Relaxed structures: RbNaPb2As2

In RbNaPb2As2, a fraction x of the As atoms was replaced by Sb. Every composition used one cell of 12 atoms with 4 of these sites, and the atoms and the lattice relaxed.

RbNaPb2As2 (Cm), relaxed in PBEsol (our DFT code):
{"group": "Cm", "cell": {"a": 7.359, "b": 4.263, "c": 11.961, "beta": 90.04}, "sites": [["As", "2a", 0.0003, 0, 0.6359], ["As", "2a", 0.1663, 0.5, 0.1859], ["Na", "2a", 0.1665, 0.5, 0.4946], ["Pb", "2a", 0.3327, 0, 0.2996], ["Pb", "2a", 0.3341, 0, 0.7516], ["Rb", "2a", 0.0001, 0, 0.0003]]}

RbNaPb2As2 (Cm), relaxed in r2SCAN (our DFT code):
{"group": "Cm", "cell": {"a": 7.413, "b": 4.29, "c": 12.086, "beta": 90.03}, "sites": [["As", "2a", 0.0002, 0, 0.6356], ["As", "2a", 0.1664, 0.5, 0.1873], ["Na", "2a", 0.1665, 0.5, 0.4953], ["Pb", "2a", 0.333, 0, 0.2997], ["Pb", "2a", 0.3338, 0, 0.7501], ["Rb", "2a", 0.0001, 0, 0.9999]]}

RbNaPb2As2 (Cm), relaxed in r2SCAN0 (our DFT code):
{"group": "Cm", "cell": {"a": 7.328, "b": 4.219, "c": 12.235, "beta": 90.07}, "sites": [["As", "2a", 0, 0, 0.6383], ["As", "2a", 0.3332, 0, 0.1865], ["Na", "2a", 0.333, 0, 0.4957], ["Pb", "2a", 0.1665, 0.5, 0.2974], ["Pb", "2a", 0.1672, 0.5, 0.7509], ["Rb", "2a", 0.0001, 0, 0.9993]]}

RbNaPb2As2 (Cm), relaxed in HSE06 (our DFT code):
{"group": "Cm", "cell": {"a": 7.389, "b": 4.26, "c": 12.305, "beta": 90.04}, "sites": [["As", "2a", 0.3333, 0, 0.1866], ["As", "2a", 0.5, 0.5, 0.6371], ["Na", "2a", 0.3332, 0, 0.4963], ["Pb", "2a", 0.1666, 0.5, 0.2971], ["Pb", "2a", 0.1669, 0.5, 0.7495], ["Rb", "2a", 0, 0, 0.0012]]}

Rb2Na2Pb4SbAs3 (Cm), relaxed in r2SCAN (our DFT code):
{"group": "Cm", "cell": {"a": 25.189, "b": 4.375, "c": 7.571, "beta": 107.32}, "sites": [["As", "2a", 0.093, 0, 0.4265], ["As", "2a", 0.0961, 0.5, 0.93], ["As", "2a", 0.3172, 0.5, 0.8175], ["Na", "2a", 0.2411, 0.5, 0.0591], ["Na", "2a", 0.2456, 0, 0.5936], ["Pb", "2a", 0.149, 0, 0.8114], ["Pb", "2a", 0.1498, 0.5, 0.3206], ["Pb", "2a", 0.3766, 0, 0.0257], ["Pb", "2a", 0.3784, 0.5, 0.5615], ["Rb", "2a", 0.0031, 0, 0.0019], ["Rb", "2a", 0.5, 0, 0.5029], ["Sb", "2a", 0.3179, 0, 0.3171]]}

RbNaPb2SbAs (Cm), relaxed in r2SCAN (our DFT code):
{"group": "Cm", "cell": {"a": 25.352, "b": 4.441, "c": 7.694, "beta": 107.46}, "sites": [["As", "2a", 0.0934, 0.5, 0.9261], ["As", "2a", 0.3151, 0.5, 0.8136], ["Na", "2a", 0.244, 0, 0.5883], ["Na", "2a", 0.2459, 0.5, 0.0661], ["Pb", "2a", 0.1507, 0, 0.8364], ["Pb", "2a", 0.1538, 0.5, 0.3017], ["Pb", "2a", 0.3746, 0, 0.0184], ["Pb", "2a", 0.3778, 0.5, 0.5655], ["Rb", "2a", 0.0012, 0, 0.9951], ["Rb", "2a", 0.4947, 0, 0.5037], ["Sb", "2a", 0.0963, 0, 0.4321], ["Sb", "2a", 0.3204, 0, 0.3208]]}

RbNaPb2SbAs (Cm), relaxed in r2SCAN0 (our DFT code):
{"group": "Cm", "cell": {"a": 25.648, "b": 4.363, "c": 7.607, "beta": 107.16}, "sites": [["As", "2a", 0.0931, 0.5, 0.9248], ["As", "2a", 0.3165, 0.5, 0.8156], ["Na", "2a", 0.2442, 0, 0.586], ["Na", "2a", 0.246, 0.5, 0.0678], ["Pb", "2a", 0.1498, 0, 0.8343], ["Pb", "2a", 0.1523, 0.5, 0.2994], ["Pb", "2a", 0.3751, 0, 0.0204], ["Pb", "2a", 0.3782, 0.5, 0.5677], ["Rb", "2a", 0.0012, 0, 0.9949], ["Rb", "2a", 0.494, 0, 0.5029], ["Sb", "2a", 0.0956, 0, 0.4312], ["Sb", "2a", 0.3219, 0, 0.3229]]}

RbNaPb2SbAs (Cm), relaxed in HSE06 (our DFT code):
{"group": "Cm", "cell": {"a": 25.775, "b": 4.404, "c": 7.664, "beta": 107.14}, "sites": [["As", "2a", 0.0929, 0.5, 0.9247], ["As", "2a", 0.3154, 0.5, 0.8139], ["Na", "2a", 0.2443, 0, 0.5858], ["Na", "2a", 0.2467, 0.5, 0.0691], ["Pb", "2a", 0.1497, 0, 0.8354], ["Pb", "2a", 0.1524, 0.5, 0.2986], ["Pb", "2a", 0.374, 0, 0.0177], ["Pb", "2a", 0.3777, 0.5, 0.5676], ["Rb", "2a", 0.002, 0, 0.9966], ["Rb", "2a", 0.4952, 0, 0.5041], ["Sb", "2a", 0.0961, 0, 0.4319], ["Sb", "2a", 0.3216, 0, 0.3227]]}

RbNaPb2SbAs (Cm), relaxed in LDA (CP2K):
{"group": "Cm", "cell": {"a": 24.632, "b": 4.308, "c": 7.447, "beta": 107.39}, "sites": [["As", "2a", 0.0938, 0.5, 0.9271], ["As", "2a", 0.3164, 0.5, 0.8158], ["Na", "2a", 0.2439, 0, 0.5922], ["Na", "2a", 0.2445, 0.5, 0.062], ["Pb", "2a", 0.1516, 0, 0.8354], ["Pb", "2a", 0.1549, 0.5, 0.3051], ["Pb", "2a", 0.3765, 0, 0.0223], ["Pb", "2a", 0.3783, 0.5, 0.5635], ["Rb", "2a", 0.4933, 0, 0.5028], ["Rb", "2a", 0.4998, 0.5, 0.9921], ["Sb", "2a", 0.0953, 0, 0.4305], ["Sb", "2a", 0.3194, 0, 0.3192]]}

Rb2Na2Pb4Sb3As (Cm), relaxed in r2SCAN (our DFT code):
{"group": "Cm", "cell": {"a": 25.429, "b": 4.518, "c": 7.812, "beta": 107.83}, "sites": [["As", "2a", 0.407, 0, 0.7394], ["Na", "2a", 0.2572, 0, 0.5916], ["Na", "2a", 0.2611, 0.5, 0.0918], ["Pb", "2a", 0.1201, 0, 0.79], ["Pb", "2a", 0.1205, 0.5, 0.283], ["Pb", "2a", 0.348, 0, 0.9955], ["Pb", "2a", 0.35, 0.5, 0.5372], ["Rb", "2a", 0.0026, 0.5, 0.5105], ["Rb", "2a", 0.4991, 0.5, 0.992], ["Sb", "2a", 0.1802, 0.5, 0.68], ["Sb", "2a", 0.1833, 0, 0.1824], ["Sb", "2a", 0.4032, 0.5, 0.2387]]}

Rb2Na2Pb4Sb3As (Cm), relaxed in HSE06 (our DFT code):
{"group": "Cm", "cell": {"a": 25.854, "b": 4.478, "c": 7.779, "beta": 107.42}, "sites": [["As", "2a", 0.0921, 0.5, 0.2606], ["Na", "2a", 0.2388, 0, 0.9105], ["Na", "2a", 0.2441, 0.5, 0.4073], ["Pb", "2a", 0.1489, 0, 0.4605], ["Pb", "2a", 0.1509, 0.5, 0.0063], ["Pb", "2a", 0.3785, 0, 0.7162], ["Pb", "2a", 0.3798, 0.5, 0.2075], ["Rb", "2a", 0.0017, 0, 0.0071], ["Rb", "2a", 0.4981, 0, 0.4918], ["Sb", "2a", 0.0973, 0, 0.7621], ["Sb", "2a", 0.3168, 0.5, 0.8179], ["Sb", "2a", 0.321, 0, 0.32]]}

RbNaPb2Sb2 (Cm), relaxed in r2SCAN0 (our DFT code):
{"group": "Cm", "cell": {"a": 7.827, "b": 4.505, "c": 12.313, "beta": 90.07}, "sites": [["Na", "2a", 0.333, 0, 0.4841], ["Pb", "2a", 0.1664, 0.5, 0.3071], ["Pb", "2a", 0.1672, 0.5, 0.7578], ["Rb", "2a", 0.0002, 0, 0.9896], ["Sb", "2a", 0.3333, 0, 0.19], ["Sb", "2a", 0.5, 0.5, 0.6394]]}

RbNaPb2Sb2 (Cm), relaxed in LDA (CP2K):
{"group": "Cm", "cell": {"a": 7.645, "b": 4.439, "c": 11.848, "beta": 90.09}, "sites": [["Na", "2a", 0.1645, 0.5, 0.4834], ["Pb", "2a", 0.3327, 0, 0.3114], ["Pb", "2a", 0.3347, 0, 0.7588], ["Rb", "2a", 0.001, 0, 0.9875], ["Sb", "2a", 0.0004, 0, 0.6366], ["Sb", "2a", 0.1667, 0.5, 0.1901]]}
